Relaxed structures: GdTaO4

Biaxial strain was applied to GdTaO4 in the (100) plane. Positive strain is tensile. The atoms and the rest of the lattice relaxed, so that the only stress is the imposed one.

GdTaO4 (P2/c), +1.5% biaxial strain in the (100) plane, spin-polarized, relaxed in PBEsol (VASP):
{"group": "P2/c", "cell": {"a": 5.099, "b": 5.558, "c": 5.416, "beta": 97.13}, "sites": [["Gd", "2e", 0, 0.2312, 0.75], ["O", "4g", 0.2503, 0.09, 0.1059], ["O", "4g", 0.2695, 0.4364, 0.4942], ["Ta", "2f", 0.5, 0.3135, 0.25]]}

GdTaO4 (P2/c), +3% biaxial strain in the (100) plane, spin-polarized, relaxed in PBEsol (VASP):
{"group": "P2/c", "cell": {"a": 5.043, "b": 5.64, "c": 5.496, "beta": 97.18}, "sites": [["Gd", "2e", 0, 0.2274, 0.75], ["O", "4g", 0.2488, 0.0961, 0.1074], ["O", "4g", 0.2701, 0.4321, 0.4982], ["Ta", "2f", 0.5, 0.3177, 0.25]]}

GdTaO4 (P2/c), +4.5% biaxial strain in the (100) plane, spin-polarized, relaxed in PBEsol (VASP):
{"group": "P2/c", "cell": {"a": 4.987, "b": 5.723, "c": 5.576, "beta": 97.08}, "sites": [["Gd", "2e", 0, 0.2204, 0.75], ["O", "4g", 0.2465, 0.1039, 0.1096], ["O", "4g", 0.273, 0.4245, 0.5068], ["Ta", "2f", 0.5, 0.3232, 0.25]]}

GdTaO4 (P2/c), +4.5% biaxial strain in the (100) plane, other dimensions held, spin-polarized, relaxed in PBEsol (VASP):
{"group": "P2/c", "cell": {"a": 5.159, "b": 5.723, "c": 5.576, "beta": 97.3}, "sites": [["Gd", "2e", 0, 0.2192, 0.75], ["O", "4g", 0.2461, 0.108, 0.1124], ["O", "4g", 0.2805, 0.4213, 0.5121], ["Ta", "2f", 0.5, 0.3248, 0.25]]}
